Pb2SeS3 (Cmmm)

Pb2SeS3 was built from PbSe2 (I4/mcm) by replacing 75% of the Se by S in an ordered pattern, then rearranging the S and Se atoms into a pattern of space group Cmmm.

How was it computed?
Structure relaxed by HSE06 in the program VASP. Also run on that structure: v2-sregTM (VASP). Relaxed separately: r2SCAN (VASP) and the machine-learned potential PET-MAD-S 1.6.

Computing times, on virtual CPUs of a shared AMD EPYC server
Method | k-points | One run
HSE06 (VASP) | 3×3×2 | 8.9 min on 16 CPUs
r2SCAN (VASP) | 5×5×4 | 5.2 min on 2 CPUs
v2-sregTM (VASP) | 5×5×4 | 6 min on 1 CPU
PET-MAD-S 1.6 | n/a | under 1 s on 1 CPU
One run is the wall time to compute the 12-atom cell from scratch, at fixed geometry with those k-points, plus any analysis of its bands, orbitals and charges, which differs between methods. Semilocal runs correct the energies, forces and stresses of HSE06 (VASP) for a coarse k-mesh, and a single run's time leaves them out.

Spin-orbit coupling is left out of the properties listed below, though the crystal holds Pb. The formation energy's elemental references include the S8 molecule. v2-sregTM is a simplified and regularised form of Tao and Mo's meta-GGA. v2-sregTM typically makes a semiconductor's gap 0.9 eV too narrow. The HSE06 k-mesh is coarse, which can put its gap about 0.05 eV off.

What does the calculation predict?
Property | Method and value
Band gap (eV) | HSE06 gives 0.38, r2SCAN gives 0.11, v2-sregTM gives 0.05
Formation energy (eV/atom) | HSE06 gives −0.313, r2SCAN gives −0.407, PET-MAD-S 1.6 gives −0.415
Volume per atom (Å³) | HSE06 gives 24.55, r2SCAN gives 24.71, PET-MAD-S 1.6 gives 24.86
Bulk modulus (GPa) | PET-MAD-S 1.6 gives 50

In HSE06 the valence edge is mainly Se p, S p and Pb s.

What is known of its stability?
At 0 K, PET-MAD-S 1.6 finds it unstable, with imaginary vibration in a supercell of 48 atoms (down to 51i cm⁻¹).

Where are the atoms?
The crystal is orthorhombic (Cmmm). Its primitive cell in POSCAR format:
Pb2SeS3
1.0
-6.212 -0.0077 0
0.0063 -6.212 0
0 0 7.634
S Se Pb
6 2 4
Direct
0.3827 0.8813 0
0.8834 0.382 0.5
0.118 0.6166 0.5
0.6187 0.1173 0
0.618 0.882 0.5
0.3834 0.1166 0.5
0.134 0.366 0
0.8674 0.6326 0
0.0007 0.9993 0.7445
0.5007 0.4993 0.2555
0.0007 0.9993 0.2555
0.5007 0.4993 0.7445